Relaxed structures: FeRuCo3Ni3

A uniaxial stress strained FeRuCo3Ni3 along [100]. Positive strain is tensile. Indices refer to the conventional cell of the ordered crystal (P-4m2). The atoms and the rest of the lattice relaxed, so that the only stress is the imposed one.

FeRuCo3Ni3 (P-4m2), spin-polarized, relaxed in PBE (VASP):
{"group": "P-4m2", "cell": {"a": 3.6, "c": 7.051}, "sites": [["Co", "1c", 0.5, 0.5, 0.5], ["Co", "2g", 0, 0.5, 0.7441], ["Fe", "1d", 0, 0, 0.5], ["Ni", "1b", 0.5, 0.5, 0], ["Ni", "2g", 0, 0.5, 0.2528], ["Ru", "1a", 0, 0, 0]]}

FeRuCo3Ni3 (P-4m2), -2% uniaxial strain along [100], spin-polarized, relaxed in PBE (VASP):
{"group": "Pmm2", "cell": {"a": 3.528, "b": 3.629, "c": 7.105}, "sites": [["Co", "1b", 0, 0.5, 0.7444], ["Co", "1c", 0.5, 0, 0.2556], ["Co", "1d", 0.5, 0.5, 0.5009], ["Fe", "1a", 0, 0, 0.4998], ["Ni", "1b", 0, 0.5, 0.2528], ["Ni", "1c", 0.5, 0, 0.7467], ["Ni", "1d", 0.5, 0.5, 0.9995], ["Ru", "1a", 0, 0, 0.0003]]}

FeRuCo3Ni3 (P-4m2), -1% uniaxial strain along [100], spin-polarized, relaxed in PBE (VASP):
{"group": "Pmm2", "cell": {"a": 3.564, "b": 3.614, "c": 7.077}, "sites": [["Co", "1b", 0, 0.5, 0.7442], ["Co", "1c", 0.5, 0, 0.2558], ["Co", "1d", 0.5, 0.5, 0.5004], ["Fe", "1a", 0, 0, 0.4999], ["Ni", "1b", 0, 0.5, 0.2528], ["Ni", "1c", 0.5, 0, 0.7469], ["Ni", "1d", 0.5, 0.5, 0.9997], ["Ru", "1a", 0, 0, 0.0002]]}

FeRuCo3Ni3 (P-4m2), +1% uniaxial strain along [100], spin-polarized, relaxed in PBE (VASP):
{"group": "Pmm2", "cell": {"a": 3.587, "b": 3.636, "c": 7.026}, "sites": [["Co", "1b", 0, 0.5, 0.7439], ["Co", "1c", 0.5, 0, 0.2561], ["Co", "1d", 0.5, 0.5, 0.5004], ["Fe", "1a", 0, 0, 0.4999], ["Ni", "1b", 0, 0.5, 0.2527], ["Ni", "1c", 0.5, 0, 0.7471], ["Ni", "1d", 0.5, 0.5, 0.9997], ["Ru", "1a", 0, 0, 0.0002]]}

FeRuCo3Ni3 (P-4m2), +2% uniaxial strain along [100], spin-polarized, relaxed in PBE (VASP):
{"group": "Pmm2", "cell": {"a": 3.575, "b": 3.672, "c": 7.004}, "sites": [["Co", "1b", 0, 0.5, 0.7438], ["Co", "1c", 0.5, 0, 0.2563], ["Co", "1d", 0.5, 0.5, 0.5008], ["Fe", "1a", 0, 0, 0.4998], ["Ni", "1b", 0, 0.5, 0.2525], ["Ni", "1c", 0.5, 0, 0.747], ["Ni", "1d", 0.5, 0.5, 0.9994], ["Ru", "1a", 0, 0, 0.0004]]}

FeRuCo3Ni3 (P-4m2), +2% uniaxial strain along [100], other dimensions held, spin-polarized, relaxed in PBE (VASP):
{"group": "Pmm2", "cell": {"a": 3.6, "b": 3.672, "c": 7.051}, "sites": [["Co", "1b", 0, 0.5, 0.7438], ["Co", "1c", 0.5, 0, 0.2562], ["Co", "1d", 0.5, 0.5, 0.5006], ["Fe", "1a", 0, 0, 0.4999], ["Ni", "1b", 0, 0.5, 0.2522], ["Ni", "1c", 0.5, 0, 0.7475], ["Ni", "1d", 0.5, 0.5, 0.9996], ["Ru", "1a", 0, 0, 0.0003]]}
